Relaxed structures: VMo5

In VMo5, every V atom was replaced by Ti or Nb. Each began in the structure of VMo5, and the atoms and the lattice relaxed within its symmetry.

VMo5 (Cmmm), relaxed in LDA (VASP):
{"group": "Cmmm", "cell": {"a": 4.367, "b": 9.262, "c": 4.354}, "sites": [["Mo", "2c", 0, 0.5, 0.5], ["Mo", "4i", 0, 0.3336, 0], ["Mo", "4j", 0, 0.1651, 0.5], ["V", "2a", 0, 0, 0]]}

VMo5 (Cmmm), relaxed in HSE03 (our DFT code):
{"group": "Cmmm", "cell": {"a": 4.407, "b": 9.327, "c": 4.385}, "sites": [["Mo", "2c", 0, 0.5, 0.5], ["Mo", "4i", 0, 0.3335, 0], ["Mo", "4j", 0, 0.1654, 0.5], ["V", "2a", 0, 0, 0]]}

VMo5 (Cmmm), relaxed in WC (SIESTA):
{"group": "Cmmm", "cell": {"a": 4.408, "b": 9.345, "c": 4.394}, "sites": [["Mo", "2c", 0, 0.5, 0.5], ["Mo", "4i", 0, 0.3333, 0], ["Mo", "4j", 0, 0.1651, 0.5], ["V", "2a", 0, 0, 0]]}

TiMo5 (Cmmm), relaxed in r2SCAN+rVV10 (our DFT code):
{"group": "Cmmm", "cell": {"a": 4.435, "b": 9.435, "c": 4.439}, "sites": [["Mo", "2c", 0, 0.5, 0.5], ["Mo", "4i", 0, 0.3302, 0], ["Mo", "4j", 0, 0.1678, 0.5], ["Ti", "2a", 0, 0, 0]]}

TiMo5 (Cmmm), relaxed in HSE03 (our DFT code):
{"group": "Cmmm", "cell": {"a": 4.425, "b": 9.433, "c": 4.427}, "sites": [["Mo", "2c", 0, 0.5, 0.5], ["Mo", "4i", 0, 0.3295, 0], ["Mo", "4j", 0, 0.1681, 0.5], ["Ti", "2a", 0, 0, 0]]}

TiMo5 (Cmmm), relaxed in WC (SIESTA):
{"group": "Cmmm", "cell": {"a": 4.432, "b": 9.422, "c": 4.436}, "sites": [["Mo", "2c", 0, 0.5, 0.5], ["Mo", "4i", 0, 0.3305, 0], ["Mo", "4j", 0, 0.1675, 0.5], ["Ti", "2a", 0, 0, 0]]}

NbMo5 (Cmmm), relaxed in LDA (VASP):
{"group": "Cmmm", "cell": {"a": 4.439, "b": 9.425, "c": 4.431}, "sites": [["Mo", "2c", 0, 0.5, 0.5], ["Mo", "4i", 0, 0.3315, 0], ["Mo", "4j", 0, 0.1682, 0.5], ["Nb", "2a", 0, 0, 0]]}

NbMo5 (Cmmm), relaxed in r2SCAN+rVV10 (our DFT code):
{"group": "Cmmm", "cell": {"a": 4.478, "b": 9.511, "c": 4.471}, "sites": [["Mo", "2c", 0, 0.5, 0.5], ["Mo", "4i", 0, 0.3314, 0], ["Mo", "4j", 0, 0.1681, 0.5], ["Nb", "2a", 0, 0, 0]]}

NbMo5 (Cmmm), relaxed in HSE03 (our DFT code):
{"group": "Cmmm", "cell": {"a": 4.476, "b": 9.482, "c": 4.461}, "sites": [["Mo", "2c", 0, 0.5, 0.5], ["Mo", "4i", 0, 0.331, 0], ["Mo", "4j", 0, 0.1683, 0.5], ["Nb", "2a", 0, 0, 0]]}

NbMo5 (Cmmm), relaxed in WC (SIESTA):
{"group": "Cmmm", "cell": {"a": 4.476, "b": 9.498, "c": 4.465}, "sites": [["Mo", "2c", 0, 0.5, 0.5], ["Mo", "4i", 0, 0.3317, 0], ["Mo", "4j", 0, 0.1679, 0.5], ["Nb", "2a", 0, 0, 0]]}

TiMo5 (Cmmm), held on the lattice of VMo5, relaxed in r2SCAN (our DFT code):
{"group": "Cmmm", "cell": {"a": 4.419, "b": 9.373, "c": 4.409}, "sites": [["Mo", "2c", 0, 0.5, 0.5], ["Mo", "4i", 0, 0.3304, 0], ["Mo", "4j", 0, 0.1676, 0.5], ["Ti", "2a", 0, 0, 0]]}

TiMo5 (Cmmm), held on the lattice of VMo5, relaxed in PBEsol (our DFT code):
{"group": "Cmmm", "cell": {"a": 4.391, "b": 9.312, "c": 4.378}, "sites": [["Mo", "2c", 0, 0.5, 0.5], ["Mo", "4i", 0, 0.3309, 0], ["Mo", "4j", 0, 0.1673, 0.5], ["Ti", "2a", 0, 0, 0]]}

TiMo5 (Cmmm), held on the lattice of VMo5, relaxed in r2SCAN+rVV10 (our DFT code):
{"group": "Cmmm", "cell": {"a": 4.408, "b": 9.353, "c": 4.4}, "sites": [["Mo", "2c", 0, 0.5, 0.5], ["Mo", "4i", 0, 0.3306, 0], ["Mo", "4j", 0, 0.1675, 0.5], ["Ti", "2a", 0, 0, 0]]}

TiMo5 (Cmmm), held on the lattice of VMo5, relaxed in HSE06 (our DFT code):
{"group": "Cmmm", "cell": {"a": 4.404, "b": 9.324, "c": 4.383}, "sites": [["Mo", "2c", 0, 0.5, 0.5], ["Mo", "4i", 0, 0.3299, 0], ["Mo", "4j", 0, 0.1678, 0.5], ["Ti", "2a", 0, 0, 0]]}

TiMo5 (Cmmm), held on the lattice of VMo5, relaxed in HSE03 (our DFT code):
{"group": "Cmmm", "cell": {"a": 4.406, "b": 9.328, "c": 4.385}, "sites": [["Mo", "2c", 0, 0.5, 0.5], ["Mo", "4i", 0, 0.3301, 0], ["Mo", "4j", 0, 0.1678, 0.5], ["Ti", "2a", 0, 0, 0]]}

TiMo5 (Cmmm), held on the lattice of VMo5, relaxed in WC (SIESTA):
{"group": "Cmmm", "cell": {"a": 4.408, "b": 9.345, "c": 4.394}, "sites": [["Mo", "2c", 0, 0.5, 0.5], ["Mo", "4i", 0, 0.3308, 0], ["Mo", "4j", 0, 0.1673, 0.5], ["Ti", "2a", 0, 0, 0]]}
